Trigonal NiPt3As8 from first principles

This crystal was modelled from PtAs2 (Pa-3) by replacing 25% of the Pt by Ni in an ordered pattern.

Method
We optimised the atoms and lattice with plane-wave PBEsol, keeping the symmetry. For comparison we relaxed it with the machine-learned potential PET-OMat-S.

Computing times, on virtual CPUs of a shared Intel Xeon (Granite Rapids) server
Method | k-points | One run
PBEsol | 6×6×6 | 2.7 min on 1 CPU
PET-OMat-S | n/a | under 1 s on 1 CPU
One run is the wall time to compute the 12-atom cell from scratch, at fixed geometry with those k-points, plus any analysis of its bands, orbitals and charges, which differs between methods.

The density of states is a broadened average over interpolated bands, and can be 20% or more from the value at the Fermi level itself. The properties listed below are for a state with no moment on Ni.

Properties
Formation energy (eV/atom): PBEsol gives −0.473, PET-OMat-S gives −0.434
Volume per atom (Å³): PBEsol gives 17.28, PET-OMat-S gives 18.00
Bulk modulus (GPa): PBEsol gives 148, PET-OMat-S gives 131
Density of states within 0.4 eV of E_F (states/eV per atom): PBEsol gives 0.14
Shear modulus (GPa): PBEsol gives 85, PET-OMat-S gives 69
Debye temperature from elasticity (K): PBEsol gives 375, PET-OMat-S gives 341

It has no band gap in PBEsol, and the states at the Fermi level are mainly As p.

Stability
At 0 K, PET-OMat-S finds no imaginary vibration at the zone centre. Its PBEsol energy of mixing from PtAs2 and NiAs2 in the Pa-3 structure is +12 meV/atom.

Structure
{"space_group": "R-3 (No. 148, hexagonal axes)", "abc_angstrom": [8.375, 8.375, 10.24], "angles": [90, 90, 120], "sites": [["As", "6c", 0, 0, 0.3832], ["As", "18f", 0.2481, 0.238, 0.1234], ["Ni", "3a", 0, 0, 0], ["Pt", "9e", 0, 0.5, 0]]}